Crystal record: CaRhIrSn2 (P4/nmm)

The starting structure is a calculated one from the Open Quantum Materials Database.

How was it computed?
r2SCAN: meta-GGA DFT (VASP), gave the structure
HSE06: hybrid DFT (VASP), at the r2SCAN geometry
PBEsol: plane-wave DFT (GPAW), relaxed for itself
MACE-MPA-0: machine-learned potential, relaxed for itself

Computing times, on virtual CPUs of a shared Intel Xeon server
Method | k-points | One run
r2SCAN (VASP) | 7×7×3 | not given
r2SCAN (GPAW) | 7×7×3 | 7.2 min on 8 CPUs
PBEsol (GPAW) | 7×7×3 | 2.3 min on 2 CPUs
r2SCAN+rVV10 (VASP) | 7×7×3 | not given
HSE06 (VASP) | 8×8×4 | not given
MACE-MPA-0 | n/a | under 1 s on 1 CPU
One run is the wall time to compute the 10-atom cell from scratch, at fixed geometry with those k-points, plus any analysis of its bands, orbitals and charges, which differs between methods. HSE06 (VASP) takes its exact exchange from every second k-point along each axis.

HSE06 tends to make a metal's bands too wide and its moments too large, so a GGA is often nearer to measurement. The density of states is a broadened average over interpolated bands, and can be 20% or more from the value at the Fermi level itself.

What does the calculation predict?
Property | r2SCAN | HSE06 | PBEsol | MACE-MPA-0
Formation energy (eV/atom) | −0.598 | n/a | −0.537 | −0.547
Volume per atom (Å³) | 21.53 | n/a | 21.12 | 22.05
Bulk modulus (GPa) | n/a | n/a | 115 | 87
Density of states at E_F (states/eV per atom) | 0.49 | 0.34 | 0.52 | n/a
Highest phonon at Γ (cm⁻¹) | n/a | n/a | 225 | 198

It has no band gap in r2SCAN. It has none in HSE06 either.

What is known of its stability?
At 0 K, PBEsol finds no imaginary vibration at the zone centre.

Where are the atoms?
The crystal is tetragonal (P4/nmm). Its primitive cell in extended XYZ format, in Å:
10
Lattice="4.4617 0 0 0 4.4617 0 0 0 10.8137" pbc="T T T"
Ca 2.231 0 2.641
Ca 0 2.231 8.173
Rh 0 0 0
Rh 2.231 2.231 0
Sn 0 0 5.407
Sn 2.231 2.231 5.407
Sn 2.231 0 9.455
Sn 0 2.231 1.359
Ir 2.231 0 6.862
Ir 0 2.231 3.952